Crystal record: Nb6Ag3Hg (Amm2)

Nb6Ag3Hg was modelled from Nb3Ag2 (I4/mmm) by replacing 25% of the Ag by Hg in an ordered pattern.

Method
r2SCAN: meta-GGA DFT, gave the structure
HSE06: hybrid DFT, relaxed for itself
PBEsol: plane-wave DFT, relaxed for itself

Computing times, on virtual CPUs of a shared AMD EPYC server
Method | k-points | One run
r2SCAN | 6×6×6 | 2.1 min on 1 CPU
PBEsol | 6×6×6 | 75 s on 1 CPU
HSE06 | 6×6×6 | 2.4 min on 8 CPUs
HISS | 6×6×6 | 87 s on 8 CPUs
One run is the wall time to compute the 10-atom cell from scratch, at fixed geometry with those k-points, plus any analysis of its bands, orbitals and charges, which differs between methods.

HSE06 tends to make a metal's bands too wide and its moments too large, so a GGA is often nearer to measurement. The density of states is a broadened average over interpolated bands, and can be 20% or more from the value at the Fermi level itself.

Structure
{"space_group": "Amm2 (No. 38)", "abc_angstrom": [4.784, 4.787, 15.713], "angles": [90, 90, 90], "sites": [["Nb", "2a", 0, 0, 0.0003], ["Nb", "2b", 0.5, 0, 0.5005], ["Nb", "2a", 0, 0, 0.5957], ["Nb", "2b", 0.5, 0, 0.0945], ["Nb", "2b", 0.5, 0, 0.906], ["Nb", "2a", 0, 0, 0.4055], ["Hg", "2a", 0, 0, 0.7979], ["Ag", "2b", 0.5, 0, 0.2984], ["Ag", "2b", 0.5, 0, 0.7007], ["Ag", "2a", 0, 0, 0.2006]]}

Stability
At 0 K, PBEsol finds no imaginary vibration at the zone centre. In r2SCAN it is unstable against its elements.

Properties
Formation energy (eV/atom): r2SCAN gives 0.090, HSE06 gives 0.085, PBEsol gives 0.062
Volume per atom (Å³): r2SCAN gives 17.99, HSE06 gives 17.94, PBEsol gives 17.49
Bulk modulus (GPa): r2SCAN gives 150, PBEsol gives 160
Density of states within 0.4 eV of E_F (states/eV per atom): r2SCAN gives 0.57, HSE06 gives 0.45, PBEsol gives 0.60

It has no band gap in r2SCAN, and the states at the Fermi level are mainly Nb d. It has none in HSE06 or HISS either.